Relaxed structures: Ga2PAs

The amount of Te in Ga2PAs was varied, by putting it in place of one As atom in cells of 28 and 16 atoms. In each cell the atoms and the lattice relaxed.

Te substituting for As in Ga2PAs (R3m), 14.3% Te, relaxed in PBE (VASP):
{"group": "R3", "cell": {"a": 10.621, "c": 19.722}, "sites": [["As", "9b", 0.0445, 0.8094, 0.2569], ["As", "9b", 0.1444, 0.4322, 0.5894], ["Ga", "3a", 0, 0, 0.2108], ["Ga", "3a", 0, 0, 0.728], ["Ga", "9b", 0.046, 0.8076, 0.8779], ["Ga", "9b", 0.0492, 0.8101, 0.3844], ["Ga", "9b", 0.1266, 0.4075, 0.2076], ["Ga", "9b", 0.1436, 0.4298, 0.7167], ["P", "3a", 0, 0, 0.0892], ["P", "9b", 0.0487, 0.808, 0.7568], ["P", "9b", 0.1426, 0.4271, 0.0878], ["Te", "3a", 0, 0, 0.5893]]}

Te substituting for As in Ga2PAs (R3m), 25% Te, relaxed in PBE (VASP):
{"group": "R3m", "cell": {"a": 8.065, "c": 19.886}, "sites": [["As", "9b", 0.0042, 0.5021, 0.124], ["Ga", "3a", 0, 0, 0.5053], ["Ga", "3a", 0, 0, 0.9863], ["Ga", "9b", 0.0267, 0.5134, 0.5064], ["Ga", "9b", 0.1674, 0.3347, 0.3303], ["P", "3a", 0, 0, 0.6258], ["P", "9b", 0.1678, 0.3356, 0.9588], ["Te", "3a", 0, 0, 0.1242]]}
